Relaxed structures from a DFT study of Ru on Si's site in SiC (F-43m)

They can include metastable forms and reference structures, such as a clean host or a free molecule. Learned potentials proposed many of the starting structures, and made any amorphous part.

A periodic cell (C36RuSi35, charge -2), relaxed in r2SCAN:
72
Lattice="0 -4.3567 8.7134 8.7134 0 4.3567 -4.3567 8.7134 0" pbc="T T T"
Ru -4.352 8.71 0.001
C 1.211 1.153 1.15
C -1.093 3.265 1.092
Si 2.21 0.002 2.179
Si 0.015 2.18 2.172
Si -2.181 4.357 2.18
Si -0.001 6.529 2.18
C 1.098 -1.088 3.261
C -1.086 1.093 3.257
C 3.285 1.096 3.29
C 1.096 3.28 3.272
C -1.091 5.442 3.269
C 3.256 5.458 3.273
C 1.068 7.618 3.268
Si 0.002 0.005 4.344
Si 4.361 0.004 4.37
Si -2.171 2.177 4.353
Si 2.185 2.185 4.357
Si 6.512 2.188 4.36
Si 0.002 4.35 4.353
Si 4.352 4.381 4.357
Si -2.182 6.532 4.357
Si 2.149 6.533 4.361
C 3.267 -1.094 5.448
C 1.095 1.088 5.437
C -1.077 3.26 5.427
C 3.266 3.281 5.449
C -3.265 5.441 5.449
C 1.075 5.427 5.447
C 5.43 1.1 5.456
C 5.451 5.451 5.452
C 3.154 7.564 5.509
Si -0.008 -2.183 6.535
Si 2.176 -0.002 6.532
Si 6.515 0.011 6.535
Si 0.001 2.17 6.53
Si 4.348 2.185 6.538
Si -2.157 4.357 6.533
Si 2.173 4.359 6.539
Si 0.007 6.535 6.535
Si 4.35 6.535 6.54
C 1.099 -1.103 7.62
C 5.43 -1.083 7.636
C -1.066 1.064 7.622
C 3.26 1.091 7.622
C -3.151 3.197 7.562
C 1.087 3.258 7.622
C 5.443 3.267 7.63
C -1.074 5.446 7.613
C 3.263 5.435 7.639
Si 2.205 -2.182 8.711
Si 6.527 -2.175 8.712
Si 0.01 -0.016 8.712
Si 4.356 0.01 8.715
Si -2.15 2.167 8.712
Si 2.174 2.172 8.717
Si -0.005 4.358 8.702
Si 4.352 4.354 8.727
C 5.428 -3.264 9.783
C 3.278 -1.065 9.804
C 7.624 -1.08 9.786
C 1.088 1.08 9.804
C 5.453 1.087 9.789
C -1.07 3.257 9.803
C 3.258 3.261 9.812
Si 4.357 -2.17 10.891
Si 2.186 0.007 10.893
Si 6.537 0.006 10.89
Si 4.364 2.173 10.893
Si 2.148 4.357 10.892
C 7.506 -3.206 11.923
C 5.434 -1.058 11.981

A periodic cell (C36RuSi35, charge -2, atomic moments summing to 0.9 μB), relaxed in r2SCAN:
72
Lattice="0 -4.3567 8.7134 8.7134 0 4.3567 -4.3567 8.7134 0" pbc="T T T"
C -1.091 3.277 1.092
C 1.193 1.19 1.153
Si 2.192 0.006 2.173
Si 0.013 2.195 2.172
Si -2.178 4.356 2.182
Si 0.001 6.535 2.182
C 1.096 -1.092 3.261
C -1.085 1.097 3.25
C 3.282 1.092 3.284
C 1.096 3.284 3.28
C -1.09 5.444 3.271
C 3.256 5.444 3.271
C 1.078 7.62 3.271
Si 0.001 0.006 4.336
Si 4.366 0.004 4.366
Si -2.173 2.174 4.352
Si 2.183 2.186 4.356
Si 6.523 2.2 4.356
Si -0.002 4.351 4.359
Si 4.348 4.372 4.359
Si -2.181 6.536 4.358
Si 2.162 6.524 4.362
C 3.27 -1.09 5.447
C 1.092 1.088 5.434
C -1.083 3.259 5.431
C 1.069 5.426 5.447
C 5.441 1.1 5.452
C 3.266 3.275 5.453
C -3.265 5.445 5.451
C 5.45 5.436 5.453
C 3.174 7.529 5.51
Si -0.006 -2.165 6.535
Si 2.179 0.004 6.531
Si 6.529 -0.003 6.527
Si -0.001 2.171 6.531
Si 4.356 2.185 6.539
Si -2.174 4.347 6.54
Si 2.173 4.359 6.541
Si 0.002 6.531 6.535
Si 4.352 6.525 6.535
C 1.103 -1.086 7.616
C 5.431 -1.091 7.629
C -1.067 1.063 7.622
C 3.264 1.093 7.624
C -3.174 3.165 7.562
C 1.085 3.259 7.624
C 5.446 3.268 7.632
C -1.086 5.444 7.618
C 3.268 5.429 7.647
Ru 0.008 -4.355 8.715
Si 2.194 -2.168 8.71
Si 6.53 -2.178 8.711
Si 0.012 -0.012 8.711
Si 4.361 0.005 8.71
Si -2.165 2.159 8.714
Si 2.177 2.177 8.719
Si -0.009 4.356 8.706
Si 4.356 4.351 8.733
C 5.428 -3.267 9.788
C 3.284 -1.067 9.801
C 7.623 -1.075 9.776
C 1.09 1.083 9.806
C 5.451 1.083 9.782
C -1.08 3.256 9.802
C 3.262 3.258 9.815
Si 4.355 -2.168 10.892
Si 2.185 0.001 10.893
Si 6.536 0.002 10.888
Si 4.362 2.161 10.895
Si 2.164 4.365 10.899
C 7.526 -3.168 11.917
C 5.426 -1.062 11.98

A periodic cell (C36RuSi35), relaxed in r2SCAN:
72
Lattice="0 -4.3567 8.7134 8.7134 0 4.3567 -4.3567 8.7134 0" pbc="T T T"
Ru -4.349 8.71 0.002
C -1.088 3.272 1.093
C 1.158 1.159 1.156
Si 2.203 -0.001 2.199
Si 0.001 2.2 2.195
Si -2.178 4.357 2.183
Si 2.18 4.358 2.18
Si 0.002 6.531 2.179
C 1.095 -1.089 3.269
C -1.088 1.095 3.264
C 3.286 1.095 3.282
C 1.097 3.281 3.28
C -1.088 5.446 3.269
C 3.264 5.446 3.27
C 1.087 7.621 3.268
Si 0.002 0.007 4.348
Si 4.366 0.002 4.364
Si -2.178 2.179 4.354
Si 2.185 2.184 4.36
Si 6.519 2.201 4.362
Si 0 4.355 4.357
Si 4.352 4.366 4.36
Si -2.175 6.536 4.357
Si 2.158 6.517 4.355
C 3.271 -1.09 5.445
C 1.094 1.089 5.44
C -1.081 3.258 5.433
C -3.265 5.446 5.442
C 5.446 1.095 5.451
C 3.268 3.274 5.451
C 1.078 5.434 5.452
C 5.447 5.444 5.452
C 3.206 7.564 5.511
Si 0.005 -2.159 6.515
Si 4.356 -2.178 6.534
Si 2.182 0.003 6.53
Si 0.003 2.173 6.531
Si 4.356 2.184 6.538
Si -2.164 4.359 6.515
Si 2.175 4.354 6.541
Si 6.518 0.008 6.551
Si 4.363 6.517 6.559
C 1.096 -1.09 7.618
C 5.431 -1.093 7.629
C -1.075 1.072 7.619
C 3.266 1.091 7.621
C -3.205 3.201 7.561
C 1.083 3.263 7.624
C 5.445 3.268 7.628
C -1.093 5.445 7.618
C 3.263 5.431 7.64
Si 2.197 -2.16 8.708
Si 6.529 -2.178 8.712
Si 0.008 -0.009 8.711
Si 4.355 0.002 8.71
Si -2.158 2.156 8.719
Si 2.174 2.175 8.711
Si -0.009 4.355 8.707
Si 4.355 4.35 8.723
C 5.428 -3.264 9.791
C 3.277 -1.073 9.804
C 7.621 -1.077 9.784
C 1.089 1.085 9.802
C 5.449 1.081 9.789
C -1.088 3.262 9.804
C 3.262 3.259 9.803
Si 4.356 -2.17 10.892
Si 6.535 0.001 10.886
Si 4.348 2.156 10.872
Si 2.158 4.352 10.874
C 7.56 -3.203 11.917
C 5.435 -1.071 11.979

A periodic cell (C36RuSi35, charge +2, atomic moments summing to 1.7 μB), relaxed in r2SCAN:
72
Lattice="0 -4.3567 8.7134 8.7134 0 4.3567 -4.3567 8.7134 0" pbc="T T T"
C 1.132 1.134 1.13
C -1.09 3.272 1.091
Si 2.215 -0.03 2.213
Si -0.029 2.212 2.213
Si -2.18 4.355 2.191
Si 0.002 6.522 2.176
C 1.092 -1.089 3.274
C -1.094 1.093 3.272
C 3.273 1.094 3.272
C 1.096 3.27 3.273
C -1.088 5.445 3.268
C 3.265 5.437 3.264
C 1.085 7.621 3.266
Si 2.146 6.5 4.324
Si 0.004 0.008 4.36
Si 4.356 -0.002 4.362
Si 2.181 2.18 4.363
Si 6.5 2.214 4.389
Si -0.002 4.357 4.352
Si 4.351 4.355 4.362
Si -2.165 6.537 4.359
C 3.27 -1.089 5.446
C 1.09 1.091 5.443
C 5.439 1.092 5.448
C -1.086 3.262 5.44
C 3.268 3.269 5.446
C -3.266 5.446 5.441
C 5.447 5.439 5.45
C 1.091 5.444 5.45
C 3.235 7.587 5.483
Si 4.362 -2.171 6.528
Si 0.032 -2.142 6.5
Si 2.185 0.011 6.527
Si 0.007 2.178 6.532
Si 4.348 2.186 6.542
Si -2.147 4.387 6.504
Si 2.181 4.353 6.535
Si 6.502 0.033 6.565
Si 4.39 6.502 6.573
C 1.093 -1.083 7.619
C 5.441 -1.094 7.627
C -1.084 1.085 7.619
C 3.267 1.089 7.623
C -3.232 3.227 7.591
C 1.088 3.268 7.62
C 5.444 3.266 7.627
C -1.083 5.449 7.62
C 3.263 5.442 7.631
Ru 0.002 -4.351 8.715
Si 6.535 -2.178 8.714
Si 2.212 -2.144 8.681
Si 0.006 0 8.715
Si 4.351 0.003 8.708
Si -2.144 2.142 8.745
Si 2.171 2.172 8.702
Si 6.528 2.185 8.718
Si 0.004 4.352 8.706
Si 4.36 4.352 8.713
C 5.441 -3.263 9.799
C 3.275 -1.086 9.806
C 7.619 -1.082 9.797
C 1.09 1.086 9.8
C 5.449 1.087 9.804
C -1.084 3.264 9.802
C 3.263 3.264 9.796
Si 4.357 -2.178 10.893
Si 2.172 -0.005 10.885
Si 6.536 0.002 10.895
Si 4.321 2.142 10.857
Si 2.144 4.324 10.857
C 7.586 -3.228 11.941
C 5.441 -1.084 11.978

A periodic cell (C36RuSi35, charge -4), relaxed in r2SCAN:
72
Lattice="0 -4.3567 8.7134 8.7134 0 4.3567 -4.3567 8.7134 0" pbc="T T T"
C 1.205 1.199 1.146
C -1.101 3.276 1.09
Si 2.18 0 2.154
Si 0.008 2.183 2.152
Si -2.187 4.352 2.176
Si -0.008 6.532 2.177
C -1.091 1.092 3.243
C 1.088 -1.099 3.252
C 3.272 1.086 3.278
C 1.086 3.277 3.273
C -1.098 5.438 3.267
C 3.244 5.436 3.263
C 1.063 7.614 3.266
Si -0.006 0 4.329
Si 2.174 2.183 4.348
Si 4.354 -0.002 4.362
Si 6.519 2.195 4.354
Si -0.012 4.344 4.354
Si 4.337 4.37 4.352
Si -2.193 6.53 4.354
Si 2.158 6.522 4.355
C 3.261 -1.097 5.443
C 1.086 1.083 5.426
C 5.429 1.095 5.445
C -1.091 3.252 5.425
C 3.258 3.269 5.446
C -3.274 5.438 5.449
C 1.059 5.417 5.436
C 5.443 5.426 5.448
C 3.152 7.509 5.497
Si -0.015 -2.176 6.543
Si 2.168 -0.003 6.526
Si 6.532 -0.01 6.504
Si -0.011 2.163 6.526
Si 4.347 2.18 6.533
Si 2.166 4.356 6.532
Si 0 6.524 6.527
Si 4.339 6.527 6.513
Si -2.189 4.338 6.552
C 1.1 -1.091 7.611
C 5.426 -1.094 7.622
C -1.071 1.05 7.62
C 3.256 1.086 7.618
C -3.165 3.141 7.561
C 1.08 3.25 7.617
C 5.438 3.261 7.627
C -1.084 5.436 7.614
C 3.263 5.427 7.64
Ru -0.002 -4.346 8.707
Si 2.187 -2.181 8.703
Si 6.524 -2.183 8.704
Si 0.006 -0.02 8.706
Si 4.358 0.002 8.703
Si -2.175 2.153 8.706
Si 2.17 2.169 8.715
Si 6.533 2.167 8.705
Si -0.012 4.348 8.699
Si 4.347 4.347 8.728
C 5.426 -3.275 9.782
C 3.282 -1.072 9.794
C 7.616 -1.084 9.769
C 1.084 1.074 9.803
C 5.442 1.079 9.774
C -1.081 3.247 9.794
C 3.254 3.249 9.811
Si 4.349 -2.172 10.885
Si 2.18 -0.009 10.887
Si 6.527 -0.004 10.885
Si 4.359 2.161 10.905
Si 2.163 4.36 10.906
C 7.499 -3.157 11.915
C 5.414 -1.064 11.975

A periodic cell (C36RuSi35, charge -4, atomic moments summing to 1 μB), relaxed in r2SCAN:
72
Lattice="0 -4.3567 8.7134 8.7134 0 4.3567 -4.3567 8.7134 0" pbc="T T T"
Ru 0.003 0.006 0.006
C -1.087 3.272 1.094
C 1.205 1.183 1.186
Si 2.187 0.006 2.175
Si 0.014 2.172 2.17
Si -2.177 4.356 2.175
Si 2.185 4.36 2.183
Si -0.001 6.534 2.179
C 1.099 -1.092 3.272
C -1.085 1.098 3.268
C 3.29 1.089 3.288
C 1.095 3.285 3.279
C -1.089 5.442 3.267
C 3.256 5.45 3.269
C 1.077 7.617 3.267
Si 0.002 0.008 4.344
Si 4.37 0.003 4.369
Si -2.173 2.175 4.361
Si 2.185 2.185 4.351
Si 6.538 2.18 4.353
Si 0.001 4.354 4.357
Si 4.351 4.378 4.357
Si -2.181 6.532 4.357
Si 2.175 6.541 4.369
C 3.272 -1.094 5.447
C 1.097 1.089 5.437
C -1.076 3.266 5.428
C -3.266 5.443 5.439
C 1.072 5.43 5.444
C 5.441 1.096 5.454
C 3.266 3.277 5.451
C 5.448 5.442 5.455
C 3.159 7.532 5.545
Si -0.008 -2.188 6.539
Si 2.179 -0.001 6.533
Si 6.541 0.004 6.531
Si -0.004 2.17 6.529
Si 4.357 2.183 6.534
Si -2.184 4.352 6.541
Si 2.174 4.363 6.539
Si 0.008 6.531 6.539
Si 4.348 6.541 6.536
C -3.161 3.17 7.529
C 1.102 -1.093 7.615
C 5.429 -1.083 7.635
C -1.069 1.064 7.624
C 3.265 1.091 7.621
C 1.083 3.259 7.621
C 5.447 3.266 7.63
C -1.084 5.445 7.614
C 3.267 5.428 7.643
Si 2.18 -2.189 8.717
Si 6.529 -2.176 8.712
Si 0.011 -0.013 8.709
Si 4.358 0.005 8.716
Si -2.177 2.176 8.704
Si 2.175 2.175 8.713
Si -0.014 4.359 8.702
Si 4.353 4.351 8.727
C 5.422 -3.268 9.783
C 3.277 -1.067 9.801
C 7.625 -1.075 9.781
C 1.091 1.081 9.804
C 5.444 1.081 9.786
C -1.078 3.257 9.802
C 3.257 3.256 9.803
Si 4.355 -2.169 10.891
Si 6.534 0.004 10.889
Si 4.364 2.18 10.898
Si 2.169 4.365 10.896
C 7.511 -3.174 11.885
C 5.431 -1.062 11.983

A periodic cell (C36RuSi35, charge -3, atomic moments summing to 0.5 μB), relaxed in r2SCAN:
72
Lattice="0 -4.3567 8.7134 8.7134 0 4.3567 -4.3567 8.7134 0" pbc="T T T"
C -1.089 3.277 1.095
C 1.212 1.187 1.156
Si 2.199 0.009 2.171
Si 0.021 2.189 2.167
Si -2.175 4.36 2.183
Si 0.003 6.537 2.185
C 1.1 -1.088 3.262
C -1.08 1.098 3.252
C 3.285 1.096 3.29
C 1.098 3.287 3.28
C -1.088 5.447 3.274
C 3.258 5.451 3.273
C 1.075 7.622 3.274
Si 0.005 0.01 4.34
Si 4.365 0.008 4.371
Si -2.167 2.177 4.354
Si 2.186 2.189 4.358
Si 6.524 2.199 4.359
Si 0.001 4.355 4.36
Si 4.352 4.381 4.36
Si -2.18 6.537 4.362
Si 2.163 6.532 4.364
C 1.098 1.091 5.438
C -1.078 3.262 5.432
C 1.071 5.428 5.448
C 3.271 -1.089 5.452
C 5.439 1.104 5.455
C 3.268 3.281 5.454
C -3.264 5.447 5.456
C 5.454 5.441 5.456
C 3.161 7.535 5.512
Si -0.006 -2.171 6.545
Si 2.18 0.005 6.536
Si 6.531 0.004 6.524
Si 0.002 2.171 6.534
Si 4.357 2.188 6.54
Si -2.169 4.352 6.548
Si 2.175 4.364 6.542
Si 0.009 6.533 6.539
Si 4.353 6.535 6.531
C 1.107 -1.089 7.621
C 5.435 -1.084 7.635
C -1.06 1.064 7.627
C 3.267 1.096 7.626
C -3.152 3.169 7.565
C 1.089 3.261 7.626
C 5.448 3.27 7.634
C -1.076 5.447 7.621
C 3.271 5.435 7.646
Ru 0.009 -4.352 8.717
Si 2.2 -2.173 8.715
Si 6.533 -2.175 8.714
Si 0.016 -0.01 8.715
Si 4.365 0.013 8.714
Si -2.158 2.165 8.715
Si 2.179 2.178 8.722
Si -0.003 4.361 8.707
Si 4.357 4.357 8.734
C 5.433 -3.264 9.789
C 3.287 -1.061 9.804
C 7.627 -1.074 9.781
C 1.093 1.085 9.809
C 5.455 1.09 9.785
C -1.07 3.258 9.805
C 3.264 3.261 9.817
Si 4.359 -2.166 10.893
Si 2.189 0.006 10.896
Si 6.54 0.008 10.892
Si 4.368 2.172 10.905
Si 2.165 4.366 10.906
C 7.512 -3.171 11.922
C 5.43 -1.054 11.982

A periodic cell (C36RuSi35, charge -3, atomic moments summing to 1.3 μB), relaxed in r2SCAN:
72
Lattice="0 -4.3567 8.7134 8.7134 0 4.3567 -4.3567 8.7134 0" pbc="T T T"
Ru 0.008 0.002 0.005
C -1.087 3.273 1.093
C 1.191 1.188 1.19
Si 2.183 0.006 2.179
Si 0.011 2.181 2.177
Si -2.176 4.355 2.175
Si 2.184 4.358 2.183
Si 0.001 6.536 2.179
C 1.099 -1.092 3.274
C -1.086 1.1 3.268
C 3.291 1.089 3.287
C 1.095 3.287 3.282
C -1.088 5.444 3.267
C 3.258 5.447 3.269
C 1.084 7.618 3.268
Si 0.002 0.008 4.342
Si 4.374 0.001 4.367
Si -2.175 2.176 4.36
Si 2.185 2.186 4.352
Si 6.54 2.184 4.351
Si 0.002 4.355 4.359
Si 4.35 4.373 4.358
Si -2.18 6.535 4.357
Si 2.179 6.538 4.37
C 3.274 -1.093 5.446
C 1.097 1.09 5.437
C -1.077 3.266 5.428
C -3.264 5.445 5.437
C 1.072 5.433 5.447
C 5.446 1.095 5.454
C 3.266 3.275 5.453
C 5.447 5.44 5.455
C 3.174 7.532 5.548
Si -0.006 -2.179 6.53
Si 4.362 -2.18 6.54
Si 2.181 0 6.532
Si 6.541 0 6.536
Si -0.004 2.173 6.528
Si 4.36 2.183 6.535
Si -2.185 4.349 6.535
Si 2.174 4.361 6.54
Si 4.35 6.535 6.542
C -3.175 3.169 7.525
C 1.102 -1.089 7.613
C 5.428 -1.086 7.634
C -1.072 1.066 7.622
C 3.266 1.092 7.621
C 1.08 3.26 7.623
C 5.448 3.267 7.63
C -1.092 5.445 7.615
C 3.267 5.425 7.646
Si 2.177 -2.181 8.718
Si 6.53 -2.177 8.712
Si 0.009 -0.013 8.708
Si 4.357 0.001 8.715
Si -2.182 2.174 8.705
Si 2.175 2.177 8.713
Si 4.354 4.348 8.728
Si -0.018 4.357 8.705
C 5.421 -3.269 9.785
C 3.277 -1.069 9.802
C 7.624 -1.073 9.777
C 1.09 1.082 9.802
C 5.443 1.078 9.784
C -1.084 3.257 9.803
C 3.258 3.256 9.802
Si 4.355 -2.169 10.892
Si 6.534 0.001 10.886
Si 4.361 2.174 10.891
Si 2.173 4.365 10.892
C 7.527 -3.171 11.881
C 5.43 -1.066 11.982

A periodic cell (C36RuSi35, charge -1, atomic moments summing to 0.4 μB), relaxed in r2SCAN:
72
Lattice="0 -4.3567 8.7134 8.7134 0 4.3567 -4.3567 8.7134 0" pbc="T T T"
Ru -4.35 8.707 0.001
C -1.091 3.267 1.091
C 1.186 1.157 1.152
Si 2.206 0.001 2.188
Si 0.008 2.188 2.182
Si -2.179 4.356 2.181
Si 0 6.53 2.178
C 1.096 -1.089 3.265
C -1.088 1.095 3.26
C 3.285 1.094 3.286
C 1.097 3.28 3.274
C -1.09 5.443 3.268
C 3.259 5.452 3.271
C 1.077 7.618 3.267
Si 0.001 0.007 4.345
Si 4.364 0.004 4.367
Si -2.174 2.179 4.355
Si 2.184 2.184 4.358
Si 6.514 2.191 4.36
Si 0.003 4.353 4.353
Si 4.351 4.375 4.359
Si -2.177 6.534 4.356
Si 2.154 6.526 4.359
C 3.27 -1.091 5.446
C 1.095 1.088 5.438
C -1.076 3.261 5.428
C 3.267 3.277 5.449
C -3.264 5.444 5.445
C 1.076 5.431 5.45
C 5.436 1.098 5.455
C 5.45 5.448 5.452
C 3.175 7.563 5.512
Si -0.002 -2.173 6.526
Si 4.361 -2.178 6.535
Si 2.18 0 6.532
Si 6.517 0.008 6.543
Si 0.002 2.172 6.529
Si 4.351 2.185 6.539
Si -2.159 4.357 6.524
Si 2.174 4.357 6.54
Si 4.354 6.526 6.549
C 1.098 -1.097 7.619
C 5.429 -1.087 7.635
C -1.069 1.068 7.62
C 3.263 1.091 7.623
C -3.172 3.199 7.559
C 1.085 3.261 7.623
C 5.444 3.268 7.63
C -1.082 5.446 7.614
C 3.263 5.432 7.641
Si 2.201 -2.173 8.71
Si 6.528 -2.176 8.712
Si 0.009 -0.014 8.711
Si 4.355 0.006 8.715
Si -2.154 2.162 8.713
Si 2.174 2.175 8.715
Si -0.007 4.357 8.704
Si 4.354 4.352 8.727
C 5.427 -3.264 9.786
C 3.277 -1.069 9.805
C 7.623 -1.077 9.785
C 1.088 1.082 9.802
C 5.451 1.084 9.79
C -1.079 3.259 9.803
C 3.26 3.26 9.809
Si 4.356 -2.17 10.892
Si 2.183 0.005 10.893
Si 6.537 0.003 10.889
Si 4.359 2.165 10.884
Si 2.152 4.357 10.884
C 7.531 -3.204 11.92
C 5.433 -1.064 11.981

A periodic cell (C36RuSi35, charge +1, atomic moments summing to 0.9 μB), relaxed in r2SCAN:
72
Lattice="0 -4.3567 8.7134 8.7134 0 4.3567 -4.3567 8.7134 0" pbc="T T T"
Ru 0.001 0 0.003
C -1.092 3.27 1.091
C 1.143 1.127 1.161
Si 2.216 -0.022 2.213
Si -0.016 2.207 2.204
Si -2.182 4.353 2.188
Si 2.173 4.353 2.183
Si 0 6.523 2.183
C 1.092 -1.094 3.272
C -1.091 1.093 3.27
C 3.281 1.091 3.284
C 1.094 3.272 3.282
C -1.093 5.442 3.271
C 3.262 5.438 3.275
C 1.085 7.615 3.273
Si 2.16 6.514 4.348
Si 0.003 0.005 4.356
Si 4.362 -0.002 4.369
Si 2.183 2.179 4.366
Si 6.517 2.198 4.373
Si 0.001 4.359 4.357
Si 4.352 4.353 4.364
Si -2.173 6.534 4.361
C 3.268 -1.091 5.448
C 1.091 1.087 5.445
C 5.443 1.096 5.45
C -1.082 3.26 5.433
C -3.269 5.444 5.443
C 5.445 5.439 5.449
C 3.267 3.269 5.453
C 1.088 5.446 5.457
C 3.22 7.59 5.517
Si 4.355 -2.172 6.538
Si 0.017 -2.15 6.51
Si 2.181 0.003 6.533
Si 0.003 2.176 6.531
Si 4.35 2.181 6.542
Si -2.15 4.375 6.506
Si 2.176 4.352 6.541
Si 6.501 0.022 6.567
Si 4.373 6.503 6.567
C 1.091 -1.088 7.625
C 5.431 -1.093 7.637
C -1.087 1.083 7.619
C 3.263 1.087 7.625
C -3.222 3.228 7.561
C 1.083 3.263 7.624
C 5.443 3.264 7.63
C -1.091 5.448 7.623
C 3.259 5.434 7.64
Si 2.193 -2.161 8.701
Si 6.528 -2.179 8.717
Si 0.001 -0.002 8.715
Si 4.344 -0.003 8.716
Si -2.163 2.153 8.729
Si 2.169 2.169 8.709
Si 6.531 2.179 8.716
Si -0.008 4.35 8.708
Si 4.354 4.347 8.72
C 5.427 -3.268 9.792
C 3.265 -1.087 9.812
C 7.618 -1.081 9.792
C 1.087 1.082 9.806
C 5.445 1.082 9.799
C -1.088 3.254 9.803
C 3.259 3.255 9.802
Si 4.355 -2.179 10.895
Si 6.533 -0.001 10.89
Si 4.33 2.143 10.87
Si 2.141 4.332 10.863
C 7.57 -3.233 11.912
C 5.441 -1.085 11.98

A periodic cell (C72RuSi71), relaxed in r2SCAN:
144
Lattice="-8.7134 -6.535 6.535 -8.7134 -6.535 -6.535 8.7134 -6.535 6.535" pbc="T T T"
Si -6.518 -6.539 -4.339
C -7.623 -7.626 -3.264
C -5.434 -5.442 -3.254
Si -8.714 -10.898 -2.17
Si -10.892 -8.715 -2.174
Si -6.535 -8.714 -2.175
Si -8.713 -6.535 -2.178
Si -4.351 -6.535 -2.172
C -11.981 -9.803 -1.087
C -7.623 -9.805 -1.087
C -3.28 -9.789 -1.093
C -9.8 -7.625 -1.089
C -5.449 -7.62 -1.088
C -3.265 -5.447 -1.086
Si -10.893 -10.893 0.001
Si -6.534 -10.893 0
Si -2.195 -10.873 0.004
Si -8.713 -8.716 0.001
Si -4.362 -8.707 0
Si 0 -8.713 0
Si -6.539 -6.535 0
Si -2.175 -6.534 -0.001
Si -4.362 -4.363 0
Si 0 -4.357 0
Si -2.196 -2.197 -0.005
Ru -0.001 -0.001 -0.001
C -11.983 -11.982 1.089
C -7.623 -11.985 1.086
C -3.27 -11.979 1.09
C 1.149 -11.92 1.149
C -9.803 -9.806 1.088
C -5.445 -9.803 1.087
C -1.091 -9.798 1.091
C -7.626 -7.625 1.09
C -3.265 -7.622 1.085
C 1.087 -7.624 1.091
C -5.45 -5.449 1.088
C -1.088 -5.445 1.09
C -3.28 -3.281 1.093
C 1.09 -3.271 1.091
C -1.151 -1.151 1.15
Si -10.892 -13.07 2.177
Si -6.533 -13.07 2.177
Si -2.196 -13.066 2.197
Si -13.067 -10.89 2.18
Si -8.713 -10.899 2.172
Si -4.358 -10.891 2.179
Si -0.004 -10.873 2.196
Si -10.892 -8.715 2.175
Si -6.535 -8.716 2.175
Si -2.179 -8.709 2.179
Si 2.178 -8.709 2.18
Si -8.713 -6.535 2.179
Si -4.352 -6.535 2.172
Si 0 -6.534 2.181
Si -2.179 -4.36 2.181
Si 2.178 -4.36 2.18
Si 0.003 -2.197 2.197
C -11.981 -14.158 3.267
C -7.623 -14.158 3.264
C -3.28 -14.163 3.281
C -9.803 -11.983 3.265
C -5.445 -11.983 3.267
C -1.09 -11.979 3.272
C -11.979 -9.802 3.269
C -7.621 -9.817 3.254
C -3.266 -9.803 3.266
C 1.091 -9.788 3.281
C -9.804 -7.626 3.264
C -5.433 -7.628 3.254
C -1.091 -7.622 3.27
C 3.267 -7.622 3.268
C -3.269 -5.447 3.268
C 1.089 -5.447 3.271
C -1.091 -3.281 3.281
C 3.265 -3.266 3.267
Si -8.717 -8.732 4.338
Si -6.517 -6.53 4.338
Si -10.892 -15.245 4.354
Si -6.534 -15.245 4.356
Si -8.713 -13.071 4.354
Si -4.362 -13.07 4.364
Si -10.892 -10.896 4.355
Si -6.534 -10.896 4.355
Si -2.179 -10.891 4.36
Si 2.178 -10.889 4.36
Si -4.354 -8.715 4.355
Si 0 -8.706 4.363
Si 4.355 -8.714 4.355
Si -2.18 -6.535 4.359
Si 2.179 -6.534 4.358
Si -4.355 -4.355 4.356
Si 4.354 -4.355 4.355
C -7.624 -16.333 5.444
C -9.801 -14.159 5.445
C -5.449 -14.159 5.45
C -7.626 -11.982 5.445
C -3.264 -11.984 5.448
C 1.087 -11.979 5.445
C -9.803 -9.807 5.444
C -5.433 -9.817 5.442
C -1.09 -9.799 5.447
C 3.268 -9.801 5.447
C -7.563 -7.686 5.384
C -3.271 -7.624 5.446
C 1.09 -7.62 5.449
C 5.443 -7.625 5.444
C -5.443 -5.444 5.445
C -1.09 -5.449 5.45
C 3.27 -5.446 5.446
Si -6.518 -17.408 6.531
Si -4.351 -15.242 6.535
Si -6.538 -13.071 6.535
Si -2.174 -13.07 6.535
Si -4.352 -10.899 6.535
Si -0.001 -10.889 6.534
Si -6.517 -8.732 6.539
Si -2.18 -8.712 6.535
Si 2.179 -8.711 6.535
Si -4.359 -6.535 6.535
Si 0 -6.535 6.535
Si 4.359 -6.535 6.535
C -5.434 -16.324 7.628
C -3.264 -14.156 7.623
C -5.449 -11.982 7.622
C -1.087 -11.98 7.624
C -3.269 -9.802 7.623
C 1.09 -9.8 7.622
C -5.444 -7.626 7.626
C -1.09 -7.621 7.62
C 3.27 -7.624 7.624
Si -4.362 -13.07 8.707
Si -2.179 -10.89 8.709
Si 2.178 -10.89 8.71
Si -4.355 -8.714 8.714
Si 0 -8.707 8.706
Si 4.354 -8.715 8.715
C -3.28 -11.977 9.789
C 1.09 -11.979 9.798
C -1.091 -9.789 9.789
C 3.266 -9.804 9.803
Si -2.195 -13.074 10.873
Si 0.003 -10.873 10.874
C -1.15 -11.92 11.92
